Relaxed structures: MgAl2S4

In MgAl2S4, every Mg atom was replaced by Ca, Zn or Cd. Each began in the structure of MgAl2S4, and the atoms and the lattice relaxed within its symmetry.

MgAl2S4 (R-3m), relaxed in r2SCAN+D3(BJ) (our DFT code):
{"group": "R-3m", "cell": {"a": 3.678, "c": 36.541}, "sites": [["Al", "6c", 0, 0, 0.2368], ["Mg", "3a", 0, 0, 0], ["S", "6c", 0, 0, 0.1225], ["S", "6c", 0, 0, 0.2957]]}

MgAl2S4 (R-3m), relaxed in rVV10 (our DFT code):
{"group": "R-3m", "cell": {"a": 3.725, "c": 36.655}, "sites": [["Al", "6c", 0, 0, 0.2363], ["Mg", "3a", 0, 0, 0], ["S", "6c", 0, 0, 0.1233], ["S", "6c", 0, 0, 0.2957]]}

MgAl2S4 (R-3m), relaxed in PBEsol+D3(BJ) (VASP):
{"group": "R-3m", "cell": {"a": 3.641, "c": 35.772}, "sites": [["Al", "6c", 0, 0, 0.2352], ["Mg", "3a", 0, 0, 0], ["S", "6c", 0, 0, 0.1254], ["S", "6c", 0, 0, 0.2953]]}

MgAl2S4 (R-3m), relaxed in HSE06+D3(BJ) (our DFT code):
{"group": "R-3m", "cell": {"a": 3.647, "c": 35.99}, "sites": [["Al", "6c", 0, 0, 0.2359], ["Mg", "3a", 0, 0, 0], ["S", "6c", 0, 0, 0.1239], ["S", "6c", 0, 0, 0.2955]]}

MgAl2S4 (R-3m), relaxed in LDA (CP2K):
{"group": "R-3m", "cell": {"a": 3.658, "c": 35.966}, "sites": [["Al", "6c", 0, 0, 0.2358], ["Mg", "3a", 0, 0, 0], ["S", "6c", 0, 0, 0.1242], ["S", "6c", 0, 0, 0.2955]]}

CaAl2S4 (R-3m), relaxed in rVV10 (our DFT code):
{"group": "R-3m", "cell": {"a": 3.814, "c": 37.717}, "sites": [["Al", "6c", 0, 0, 0.2328], ["Ca", "3a", 0, 0, 0], ["S", "6c", 0, 0, 0.1249], ["S", "6c", 0, 0, 0.2902]]}

CaAl2S4 (R-3m), relaxed in PBEsol+D3(BJ) (VASP):
{"group": "R-3m", "cell": {"a": 3.724, "c": 36.788}, "sites": [["Al", "6c", 0, 0, 0.2314], ["Ca", "3a", 0, 0, 0], ["S", "6c", 0, 0, 0.1271], ["S", "6c", 0, 0, 0.2897]]}

CaAl2S4 (R-3m), relaxed in vdW-DF3-opt2 (Quantum ESPRESSO):
{"group": "R-3m", "cell": {"a": 3.787, "c": 37.539}, "sites": [["Al", "6c", 0, 0, 0.2326], ["Ca", "3a", 0, 0, 0], ["S", "6c", 0, 0, 0.1255], ["S", "6c", 0, 0, 0.2904]]}

CaAl2S4 (R-3m), relaxed in HSE06+D3(BJ) (our DFT code):
{"group": "R-3m", "cell": {"a": 3.738, "c": 37.064}, "sites": [["Al", "6c", 0, 0, 0.232], ["Ca", "3a", 0, 0, 0], ["S", "6c", 0, 0, 0.1257], ["S", "6c", 0, 0, 0.2897]]}

CaAl2S4 (R-3m), relaxed in LDA (CP2K):
{"group": "R-3m", "cell": {"a": 3.734, "c": 36.987}, "sites": [["Al", "6c", 0, 0, 0.2323], ["Ca", "3a", 0, 0, 0], ["S", "6c", 0, 0, 0.1259], ["S", "6c", 0, 0, 0.2902]]}

ZnAl2S4 (R-3m), relaxed in r2SCAN+D3(BJ) (our DFT code) (doubtful):
{"group": "R-3m", "cell": {"a": 3.647, "c": 36.283}, "sites": [["Al", "6c", 0, 0, 0.2378], ["S", "6c", 0, 0, 0.1221], ["S", "6c", 0, 0, 0.2973], ["Zn", "3a", 0, 0, 0]]}

ZnAl2S4 (R-3m), relaxed in rVV10 (our DFT code):
{"group": "R-3m", "cell": {"a": 3.704, "c": 36.44}, "sites": [["Al", "6c", 0, 0, 0.237], ["S", "6c", 0, 0, 0.123], ["S", "6c", 0, 0, 0.2969], ["Zn", "3a", 0, 0, 0]]}

ZnAl2S4 (R-3m), relaxed in vdW-DF3-opt2 (Quantum ESPRESSO):
{"group": "R-3m", "cell": {"a": 3.667, "c": 36.233}, "sites": [["Al", "6c", 0, 0, 0.2372], ["S", "6c", 0, 0, 0.1236], ["S", "6c", 0, 0, 0.2974], ["Zn", "3a", 0, 0, 0]]}

ZnAl2S4 (R-3m), relaxed in HSE06+D3(BJ) (our DFT code):
{"group": "R-3m", "cell": {"a": 3.624, "c": 35.75}, "sites": [["Al", "6c", 0, 0, 0.2367], ["S", "6c", 0, 0, 0.1236], ["S", "6c", 0, 0, 0.2968], ["Zn", "3a", 0, 0, 0]]}

ZnAl2S4 (R-3m), relaxed in LDA (CP2K):
{"group": "R-3m", "cell": {"a": 3.609, "c": 35.693}, "sites": [["Al", "6c", 0, 0, 0.2372], ["S", "6c", 0, 0, 0.1237], ["S", "6c", 0, 0, 0.2976], ["Zn", "3a", 0, 0, 0]]}

CdAl2S4 (R-3m), relaxed in r2SCAN+D3(BJ) (our DFT code):
{"group": "R-3m", "cell": {"a": 3.734, "c": 36.978}, "sites": [["Al", "6c", 0, 0, 0.2348], ["Cd", "3a", 0, 0, 0], ["S", "6c", 0, 0, 0.1234], ["S", "6c", 0, 0, 0.293]]}

CdAl2S4 (R-3m), relaxed in rVV10 (our DFT code):
{"group": "R-3m", "cell": {"a": 3.79, "c": 37.133}, "sites": [["Al", "6c", 0, 0, 0.234], ["Cd", "3a", 0, 0, 0], ["S", "6c", 0, 0, 0.1243], ["S", "6c", 0, 0, 0.2926]]}

CdAl2S4 (R-3m), relaxed in vdW-DF3-opt2 (Quantum ESPRESSO):
{"group": "R-3m", "cell": {"a": 3.757, "c": 36.893}, "sites": [["Al", "6c", 0, 0, 0.2341], ["Cd", "3a", 0, 0, 0], ["S", "6c", 0, 0, 0.1248], ["S", "6c", 0, 0, 0.2931]]}

CdAl2S4 (R-3m), relaxed in HSE06+D3(BJ) (our DFT code):
{"group": "R-3m", "cell": {"a": 3.707, "c": 36.415}, "sites": [["Al", "6c", 0, 0, 0.2337], ["Cd", "3a", 0, 0, 0], ["S", "6c", 0, 0, 0.1248], ["S", "6c", 0, 0, 0.2926]]}

CdAl2S4 (R-3m), relaxed in LDA (CP2K):
{"group": "R-3m", "cell": {"a": 3.708, "c": 36.312}, "sites": [["Al", "6c", 0, 0, 0.2339], ["Cd", "3a", 0, 0, 0], ["S", "6c", 0, 0, 0.1252], ["S", "6c", 0, 0, 0.293]]}

CdAl2S4 (R-3m), held on the lattice of MgAl2S4, relaxed in r2SCAN+D3(BJ) (our DFT code):
{"group": "R-3m", "cell": {"a": 3.678, "c": 36.534}, "sites": [["Al", "6c", 0, 0, 0.2335], ["Cd", "3a", 0, 0, 0], ["S", "6c", 0, 0, 0.1255], ["S", "6c", 0, 0, 0.2921]]}

CdAl2S4 (R-3m), held on the lattice of MgAl2S4, relaxed in rVV10 (our DFT code):
{"group": "R-3m", "cell": {"a": 3.725, "c": 36.656}, "sites": [["Al", "6c", 0, 0, 0.2327], ["Cd", "3a", 0, 0, 0], ["S", "6c", 0, 0, 0.1264], ["S", "6c", 0, 0, 0.2918]]}

CdAl2S4 (R-3m), held on the lattice of MgAl2S4, relaxed in vdW-DF3-opt2 (Quantum ESPRESSO):
{"group": "R-3m", "cell": {"a": 3.699, "c": 36.496}, "sites": [["Al", "6c", 0, 0, 0.233], ["Cd", "3a", 0, 0, 0], ["S", "6c", 0, 0, 0.1267], ["S", "6c", 0, 0, 0.2923]]}

CdAl2S4 (R-3m), held on the lattice of MgAl2S4, relaxed in HSE06+D3(BJ) (our DFT code):
{"group": "R-3m", "cell": {"a": 3.647, "c": 35.985}, "sites": [["Al", "6c", 0, 0, 0.2325], ["Cd", "3a", 0, 0, 0], ["S", "6c", 0, 0, 0.1268], ["S", "6c", 0, 0, 0.2918]]}

CdAl2S4 (R-3m), held on the lattice of MgAl2S4, relaxed in LDA (CP2K):
{"group": "R-3m", "cell": {"a": 3.658, "c": 35.966}, "sites": [["Al", "6c", 0, 0, 0.2328], ["Cd", "3a", 0, 0, 0], ["S", "6c", 0, 0, 0.1269], ["S", "6c", 0, 0, 0.2923]]}
